Relaxed structures: MgZnGe2O6

In MgZnGe2O6, every Ge atom was replaced by Si, Sn or Hf. Each began in the structure of MgZnGe2O6, and the atoms and the lattice relaxed within its symmetry.

MgZnSi2O6 (R3), relaxed in LDA (GPAW):
{"group": "R3", "cell": {"a": 4.721, "c": 13.523}, "sites": [["Mg", "3a", 0, 0, 0.6404], ["O", "9b", 0.0111, 0.3833, 0.4247], ["O", "9b", 0.0435, 0.6991, 0.9052], ["Si", "3a", 0, 0, 0.1594], ["Si", "3a", 0, 0, 0.8419], ["Zn", "3a", 0, 0, 0.3688]]}

MgZnSn2O6 (R3), relaxed in LDA (GPAW):
{"group": "R3", "cell": {"a": 5.225, "c": 13.884}, "sites": [["Mg", "3a", 0, 0, 0.3572], ["O", "9b", 0.0027, 0.6994, 0.7525], ["O", "9b", 0.0375, 0.3637, 0.917], ["Sn", "3a", 0, 0, 0.1469], ["Sn", "3a", 0, 0, 0.8514], ["Zn", "3a", 0, 0, 0.6359]]}

MgZnHf2O6 (R3), relaxed in LDA (GPAW):
{"group": "R3", "cell": {"a": 5.259, "c": 13.856}, "sites": [["Hf", "3a", 0, 0, 0.1437], ["Hf", "3a", 0, 0, 0.8546], ["Mg", "3a", 0, 0, 0.356], ["O", "9b", 0.0024, 0.6992, 0.7526], ["O", "9b", 0.0365, 0.3649, 0.9165], ["Zn", "3a", 0, 0, 0.6384]]}

MgZnSn2O6 (R3), held on the lattice of MgZnGe2O6, relaxed in LDA (GPAW):
{"group": "R3", "cell": {"a": 4.926, "c": 13.65}, "sites": [["Mg", "3a", 0, 0, 0.3524], ["O", "9b", 0.0348, 0.6757, 0.4178], ["O", "9b", 0.0358, 0.3674, 0.9182], ["Sn", "3a", 0, 0, 0.1446], ["Sn", "3a", 0, 0, 0.8534], ["Zn", "3a", 0, 0, 0.6416]]}
